Relaxed structures: CoFe3Ni4

Shear strain was applied to CoFe3Ni4 between [100] and [001]. The strain is the decrease of the right angle between them, in hundredths of a radian. Only the atoms relaxed in the strained cells.

CoFe3Ni4 (P4/mmm), spin-polarized, relaxed in PBEsol (VASP):
{"group": "P4/mmm", "cell": {"a": 2.452, "c": 14.18}, "sites": [["Co", "1a", 0, 0, 0], ["Fe", "1b", 0, 0, 0.5], ["Fe", "2g", 0, 0, 0.2496], ["Ni", "2h", 0.5, 0.5, 0.1228], ["Ni", "2h", 0.5, 0.5, 0.3744]]}

CoFe3Ni4 (P4/mmm), +1.5% shear strain between [100] and [001], spin-polarized, relaxed in PBEsol (VASP):
{"group": "P2/m", "cell": {"a": 2.452, "b": 2.452, "c": 14.181, "beta": 90.86}, "sites": [["Co", "1a", 0, 0, 0], ["Fe", "1c", 0, 0, 0.5], ["Fe", "2m", 0.0001, 0, 0.7505], ["Ni", "2n", 0.4984, 0.5, 0.8772], ["Ni", "2n", 0.4998, 0.5, 0.6256]]}

CoFe3Ni4 (P4/mmm), +3% shear strain between [100] and [001], spin-polarized, relaxed in PBEsol (VASP):
{"group": "P2/m", "cell": {"a": 2.452, "b": 2.452, "c": 14.182, "beta": 91.72}, "sites": [["Co", "1a", 0, 0, 0], ["Fe", "1c", 0, 0, 0.5], ["Fe", "2m", 0, 0, 0.7505], ["Ni", "2n", 0.4967, 0.5, 0.8772], ["Ni", "2n", 0.4994, 0.5, 0.6256]]}

CoFe3Ni4 (P4/mmm), +4.5% shear strain between [100] and [001], spin-polarized, relaxed in PBEsol (VASP):
{"group": "P2/m", "cell": {"a": 2.452, "b": 2.452, "c": 14.184, "beta": 92.58}, "sites": [["Co", "1a", 0, 0, 0], ["Fe", "1c", 0, 0, 0.5], ["Fe", "2m", 0.0001, 0, 0.7504], ["Ni", "2n", 0.495, 0.5, 0.8773], ["Ni", "2n", 0.4992, 0.5, 0.6256]]}
